Relaxed structures: Pd3Ni3GeSi2

Hydrostatic pressure was applied to Pd3Ni3GeSi2. The atoms and the lattice relaxed at each pressure.

Pd3Ni3GeSi2 (P-6), relaxed in r2SCAN (GPAW):
{"group": "P-6", "cell": {"a": 6.153, "c": 3.52}, "sites": [["Ge", "1a", 0, 0, 0], ["Ni", "3j", 0.4174, 0.0838, 0], ["Pd", "3k", 0.0739, 0.7227, 0.5], ["Si", "1c", "1/3", "2/3", 0], ["Si", "1f", "2/3", "1/3", 0.5]]}

Pd3Ni3GeSi2 (P-6), at 4 GPa, relaxed in PBEsol (Quantum ESPRESSO):
{"group": "P-6", "cell": {"a": 6.111, "c": 3.44}, "sites": [["Ge", "1a", 0, 0, 0], ["Ni", "3j", 0.4168, 0.0827, 0], ["Pd", "3k", 0.0733, 0.724, 0.5], ["Si", "1c", "1/3", "2/3", 0], ["Si", "1f", "2/3", "1/3", 0.5]]}

Pd3Ni3GeSi2 (P-6), at 8 GPa, relaxed in PBEsol (Quantum ESPRESSO):
{"group": "P-6", "cell": {"a": 6.079, "c": 3.418}, "sites": [["Ge", "1a", 0, 0, 0], ["Ni", "3j", 0.4169, 0.0826, 0], ["Pd", "3k", 0.0732, 0.7248, 0.5], ["Si", "1c", "1/3", "2/3", 0], ["Si", "1f", "2/3", "1/3", 0.5]]}

Pd3Ni3GeSi2 (P-6), at 12 GPa, relaxed in PBEsol (Quantum ESPRESSO):
{"group": "P-6", "cell": {"a": 6.048, "c": 3.397}, "sites": [["Ge", "1a", 0, 0, 0], ["Ni", "3j", 0.4169, 0.0825, 0], ["Pd", "3k", 0.0732, 0.7255, 0.5], ["Si", "1c", "1/3", "2/3", 0], ["Si", "1f", "2/3", "1/3", 0.5]]}

Pd3Ni3GeSi2 (P-6), at 16 GPa, relaxed in PBEsol (Quantum ESPRESSO):
{"group": "P-6", "cell": {"a": 6.02, "c": 3.378}, "sites": [["Ge", "1a", 0, 0, 0], ["Ni", "3j", 0.417, 0.0824, 0], ["Pd", "3k", 0.0732, 0.7261, 0.5], ["Si", "1c", "1/3", "2/3", 0], ["Si", "1f", "2/3", "1/3", 0.5]]}

Pd3Ni3GeSi2 (P-6), at 16 GPa, relaxed in r2SCAN (GPAW):
{"group": "P-6", "cell": {"a": 6.024, "c": 3.425}, "sites": [["Ge", "1a", 0, 0, 0], ["Ni", "3j", 0.4177, 0.0832, 0], ["Pd", "3k", 0.0738, 0.7264, 0.5], ["Si", "1c", "1/3", "2/3", 0], ["Si", "1f", "2/3", "1/3", 0.5]]}
